Relaxed structures: NbMoC2

The Nb and Mo atoms of NbMoC2 were arranged in different patterns on the sites that they share. All patterns used one cell of 12 atoms with 6 of these sites, and the atoms and the lattice relaxed.

NbMoC2 (P-62m), relaxed in r2SCAN+D3(BJ)-ATM (our DFT code):
{"group": "P-62m", "cell": {"a": 5.147, "c": 5.684}, "sites": [["C", "6i", 0, 0.334, 0.2463], ["Mo", "1b", 0, 0, 0.5], ["Mo", "2c", "1/3", "2/3", 0], ["Nb", "1a", 0, 0, 0], ["Nb", "2d", "1/3", "2/3", 0.5]]}

NbMoC2 (P-6), relaxed in PBEsol (GPAW):
{"group": "P-6", "cell": {"a": 5.112, "c": 5.664}, "sites": [["C", "6l", 0.3427, 0.0048, 0.2464], ["Mo", "1c", "1/3", "2/3", 0], ["Mo", "1e", "2/3", "1/3", 0], ["Mo", "1f", "2/3", "1/3", 0.5], ["Nb", "1a", 0, 0, 0], ["Nb", "1b", 0, 0, 0.5], ["Nb", "1d", "1/3", "2/3", 0.5]]}

NbMoC2 (P-6), relaxed in r2SCAN+D3(BJ)-ATM (our DFT code):
{"group": "P-6", "cell": {"a": 5.148, "c": 5.681}, "sites": [["C", "6l", 0.3431, 0.0052, 0.2464], ["Mo", "1c", "1/3", "2/3", 0], ["Mo", "1e", "2/3", "1/3", 0], ["Mo", "1f", "2/3", "1/3", 0.5], ["Nb", "1a", 0, 0, 0], ["Nb", "1b", 0, 0, 0.5], ["Nb", "1d", "1/3", "2/3", 0.5]]}

NbMoC2 (P-6m2), relaxed in PBEsol (GPAW):
{"group": "P-6m2", "cell": {"a": 2.948, "c": 5.672}, "sites": [["C", "2h", "1/3", "2/3", 0.2606], ["Mo", "1f", "2/3", "1/3", 0.5], ["Nb", "1e", "2/3", "1/3", 0]]}

NbMoC2 (P-6m2), relaxed in r2SCAN+D3(BJ)-ATM (our DFT code):
{"group": "P-6m2", "cell": {"a": 2.97, "c": 5.686}, "sites": [["C", "2h", "1/3", "2/3", 0.2389], ["Mo", "1e", "2/3", "1/3", 0], ["Nb", "1f", "2/3", "1/3", 0.5]]}
